Orthorhombic Nb3WSn2 from first principles

This crystal was built from Nb2Sn (I4/mmm) by replacing 25% of the Nb by Hf in an ordered pattern, then replacing Hf by W.

We optimised the atoms and lattice with plane-wave r2SCAN in our DFT code, keeping the symmetry. For comparison we relaxed it with the hybrid HSE06 (our DFT code), PBEsol (our DFT code) and the machine-learned potential PET-OMat-S.

Computing times, on virtual CPUs of a shared AMD EPYC server
Method | k-points | One run
r2SCAN (our DFT code) | 8×8×8 | 1.7 min on 1 CPU
PBEsol (our DFT code) | 8×8×8 | 67 s on 1 CPU
LAK (VASP) | 8×8×8 | not given
SCAN+rVV10 (VASP) | 8×8×8 | not given
HSE06 (our DFT code) | 7×7×7 | 2.9 min on 4 CPUs
PET-OMat-S | n/a | under 1 s on 1 CPU
One run is the wall time to compute the 6-atom cell from scratch, at fixed geometry with those k-points, plus any analysis of its bands, orbitals and charges, which differs between methods.

HSE06 tends to make a metal's bands too wide and its moments too large, so a GGA is often nearer to measurement. The density of states is a broadened average over interpolated bands, and can be 20% or more from the value at the Fermi level itself.

The crystal is orthorhombic (Amm2). Its primitive cell in extended XYZ format, in Å:
6
Lattice="3.5017 3.5017 0 3.5029 -3.5029 0 -1.7508 -1.7508 -4.5519" pbc="T T T"
W 1.751 -1.751 -1.618
Nb 1.751 1.751 -1.57
Nb 0 0 -2.935
Nb 3.502 -0.001 -2.962
Sn 0 0 -0.001
Sn 3.502 -0.001 -0.018

Property | r2SCAN | HSE06 | PBEsol | PET-OMat-S
Formation energy (eV/atom) | −0.026 | −0.074 | −0.056 | −0.004
Volume per atom (Å³) | 18.61 | 18.39 | 18.23 | 18.94
Bulk modulus (GPa) | n/a | 183 | 178 | 155
Density of states at E_F (states/eV per atom) | 0.47 | 0.37 | 0.53 | n/a
Shear modulus (GPa) | n/a | 93 | 87 | 75
Debye temperature from elasticity (K) | n/a | 374 | 361 | 336
Highest phonon at Γ (cm⁻¹) | 225 | 234 | 226 | 221

It has no band gap in r2SCAN, and the states at the Fermi level are mainly Nb d and W d. It has none in HSE06 either.

At 0 K, r2SCAN finds no imaginary vibration at the zone centre.